Relaxed structures: SiGe

In SiGe, one Si atom in 36 (next to 4 Si) was replaced by Al or Ga. All runs used one cell of 72 atoms, in which the atoms and the lattice relaxed.

Al substituting for Si (next to 4 Si) in SiGe (P-6m2), 1 in 36, relaxed in PBE:
{"group": "P3m1", "cell": {"a": 11.848, "c": 13.067}, "sites": [["Al", "1a", 0, 0, 0.9079], ["Ge", "1a", 0, 0, 0.4063], ["Ge", "1a", 0, 0, 0.5965], ["Ge", "1b", "1/3", "2/3", 0.4052], ["Ge", "1b", "1/3", "2/3", 0.5955], ["Ge", "1c", "2/3", "1/3", 0.4046], ["Ge", "1c", "2/3", "1/3", 0.595], ["Ge", "3d", 0.1108, 0.5554, 0.6645], ["Ge", "3d", 0.1113, 0.5556, 0.3358], ["Ge", "3d", 0.1116, 0.2231, 0.3376], ["Ge", "3d", 0.1121, 0.2243, 0.6638], ["Ge", "3d", 0.4443, 0.2222, 0.6642], ["Ge", "3d", 0.4445, 0.2222, 0.3354], ["Ge", "6e", 0.3338, 0.0002, 0.5944], ["Ge", "6e", 0.3341, 0.0004, 0.405], ["Si", "1a", 0, 0, 0.0957], ["Si", "1b", "1/3", "2/3", 0.0913], ["Si", "1b", "1/3", "2/3", 0.908], ["Si", "1c", "2/3", "1/3", 0.0909], ["Si", "1c", "2/3", "1/3", 0.9077], ["Si", "3d", 0.1103, 0.5551, 0.851], ["Si", "3d", 0.1107, 0.2213, 0.1518], ["Si", "3d", 0.1108, 0.5554, 0.1492], ["Si", "3d", 0.1135, 0.2271, 0.8491], ["Si", "3d", 0.4436, 0.2218, 0.8508], ["Si", "3d", 0.4442, 0.2221, 0.1488], ["Si", "6e", 0.0006, 0.3329, 0.0911], ["Si", "6e", 0.0016, 0.3346, 0.9077]]}

Ga substituting for Si (next to 4 Si) in SiGe (P-6m2), 1 in 36, relaxed in PBE:
{"group": "P3m1", "cell": {"a": 11.841, "c": 13.062}, "sites": [["Ga", "1a", 0, 0, 0.9085], ["Ge", "1a", 0, 0, 0.4062], ["Ge", "1a", 0, 0, 0.5964], ["Ge", "1b", "1/3", "2/3", 0.4051], ["Ge", "1b", "1/3", "2/3", 0.5953], ["Ge", "1c", "2/3", "1/3", 0.4046], ["Ge", "1c", "2/3", "1/3", 0.595], ["Ge", "3d", 0.1109, 0.5554, 0.6643], ["Ge", "3d", 0.1112, 0.5556, 0.3358], ["Ge", "3d", 0.1114, 0.2229, 0.3373], ["Ge", "3d", 0.1119, 0.2238, 0.6644], ["Ge", "3d", 0.4443, 0.2221, 0.6641], ["Ge", "3d", 0.4444, 0.2222, 0.3355], ["Ge", "6e", 0.3335, 0.0001, 0.5946], ["Ge", "6e", 0.3339, 0.0003, 0.4051], ["Si", "1a", 0, 0, 0.094], ["Si", "1b", "1/3", "2/3", 0.0912], ["Si", "1b", "1/3", "2/3", 0.908], ["Si", "1c", "2/3", "1/3", 0.091], ["Si", "1c", "2/3", "1/3", 0.9078], ["Si", "3d", 0.1104, 0.5552, 0.8509], ["Si", "3d", 0.1105, 0.2211, 0.1513], ["Si", "3d", 0.1108, 0.5554, 0.1492], ["Si", "3d", 0.1122, 0.2244, 0.8498], ["Si", "3d", 0.4436, 0.2218, 0.8508], ["Si", "3d", 0.4442, 0.2221, 0.1488], ["Si", "6e", 0.0006, 0.3329, 0.0911], ["Si", "6e", 0.0016, 0.3341, 0.9076]]}
